Monoclinic Cd4HgS5 from first principles

This crystal was derived from Cd4HgTe5 (Cm; itself made from CdTe by substitution) by replacing Te by S.

Method
We optimised the atoms and lattice with plane-wave PBEsol in VASP, keeping the symmetry. We then ran the hybrid HSE06@PBE (GPAW) on the result. For comparison we relaxed it with the machine-learned potential MACE-MPA-0+D3(BJ).

Computing times, on virtual CPUs of a shared server
Method | k-points | One run
PBEsol (VASP) | 7×7×7 | not given
SCAN (VASP) | 7×7×7 | not given
HSE06@PBE (GPAW) | 4×4×4 | 21 min on 8 CPUs
MACE-MPA-0+D3(BJ) | n/a | under 1 s on 1 CPU
One run is the wall time to compute the 10-atom cell from scratch, at fixed geometry with those k-points, plus any analysis of its bands, orbitals and charges, which differs between methods.

Spin-orbit coupling is left out of the properties listed below, though the crystal holds Hg. The formation energy's elemental references include the S8 molecule.

Properties
Band gap (eV): PBEsol gives 0.65, HSE06@PBE gives 1.65
Formation energy (eV/atom): PBEsol gives −0.529, MACE-MPA-0+D3(BJ) gives −0.585
Volume per atom (Å³): PBEsol gives 24.95, MACE-MPA-0+D3(BJ) gives 25.48
Bulk modulus (GPa): MACE-MPA-0+D3(BJ) gives 57
Harmonic-mean electron mass (m_e): PBEsol gives 0.080
Harmonic-mean hole mass (m_e): PBEsol gives 0.21

In PBEsol the gap is direct; the valence edge is mainly S p; the conduction edge is mainly S s and Cd s.

Stability
At 0 K, MACE-MPA-0+D3(BJ) finds no imaginary vibration in a supercell of 80 atoms.

Structure
The crystal is monoclinic (Cm). Its primitive cell in POSCAR format:
Cd4HgS5
1.0
0 -4.1357 0
-6.8517 2.0678 0.0019
-1.8662 2.0678 -8.804
Cd S Hg
4 5 1
Direct
0.9999 0 0.9998
0.6009 0.8013 0.4006
0.1994 0.5997 0.7992
0.4002 0.1992 0.6012
0 0.2499 0.7502
0.5984 0.0474 0.1494
0.2002 0.8506 0.5498
0.7995 0.6513 0.9477
0.4016 0.4507 0.3525
0.7998 0.4 0.1996